Relaxed structures: YBi2Cu3O6

In YBi2Cu3O6, every Bi atom was replaced by La or Au. Each began in the structure of YBi2Cu3O6, and the atoms and the lattice relaxed within its symmetry.

YBi2Cu3O6 (C2/m), unstable to distortion according to a learned potential, relaxed in r2SCAN (VASP):
{"group": "C2/m", "cell": {"a": 6.306, "b": 10.922, "c": 6.136, "beta": 110.08}, "sites": [["Bi", "4g", 0, 0.3333, 0], ["Cu", "2d", 0, 0.5, 0.5], ["Cu", "4h", 0, 0.1604, 0.5], ["O", "4i", 0.1181, 0.5, 0.8143], ["O", "8j", 0.0979, 0.1601, 0.8145], ["Y", "2a", 0, 0, 0]]}

YBi2Cu3O6 (C2/m), unstable to distortion according to a learned potential, relaxed in PBEsol (VASP):
{"group": "C2/m", "cell": {"a": 6.281, "b": 10.883, "c": 6.102, "beta": 110.1}, "sites": [["Bi", "4g", 0, 0.3333, 0], ["Cu", "2d", 0, 0.5, 0.5], ["Cu", "4h", 0, 0.1591, 0.5], ["O", "4i", 0.1187, 0.5, 0.8142], ["O", "8j", 0.0976, 0.1596, 0.8145], ["Y", "2a", 0, 0, 0]]}

La2YCu3O6 (C2/m), relaxed in r2SCAN (VASP):
{"group": "C2/m", "cell": {"a": 6.47, "b": 11.208, "c": 6.064, "beta": 110.84}, "sites": [["Cu", "2d", 0, 0.5, 0.5], ["Cu", "4h", 0, 0.1572, 0.5], ["La", "4g", 0, 0.3332, 0], ["O", "4i", 0.122, 0.5, 0.8185], ["O", "8j", 0.0983, 0.1584, 0.8188], ["Y", "2a", 0, 0, 0]]}

YAu2Cu3O6 (C2/m), relaxed in PBEsol (VASP):
{"group": "C2/m", "cell": {"a": 6.365, "b": 9.511, "c": 6.041, "beta": 105.3}, "sites": [["Au", "4g", 0, 0.3395, 0], ["Cu", "2d", 0, 0.5, 0.5], ["Cu", "4h", 0, 0.2138, 0.5], ["O", "4i", 0.101, 0.5, 0.8173], ["O", "8j", 0.0582, 0.1838, 0.8009], ["Y", "2a", 0, 0, 0]]}

YAu2Cu3O6 (C2/m), held on the lattice of YBi2Cu3O6, relaxed in r2SCAN (VASP):
{"group": "C2/m", "cell": {"a": 6.306, "b": 10.923, "c": 6.137, "beta": 110.08}, "sites": [["Au", "4g", 0, 0.3353, 0], ["Cu", "2d", 0, 0.5, 0.5], ["Cu", "4h", 0, 0.2065, 0.5], ["O", "4i", 0.0861, 0.5, 0.8255], ["O", "8j", 0.019, 0.1822, 0.798], ["Y", "2a", 0, 0, 0]]}

YAu2Cu3O6 (C2/m), held on the lattice of YBi2Cu3O6, relaxed in PBEsol (VASP):
{"group": "C2/m", "cell": {"a": 6.281, "b": 10.883, "c": 6.102, "beta": 110.09}, "sites": [["Au", "4g", 0, 0.3361, 0], ["Cu", "2d", 0, 0.5, 0.5], ["Cu", "4h", 0, 0.2052, 0.5], ["O", "4i", 0.0856, 0.5, 0.8259], ["O", "8j", 0.0243, 0.1821, 0.7999], ["Y", "2a", 0, 0, 0]]}
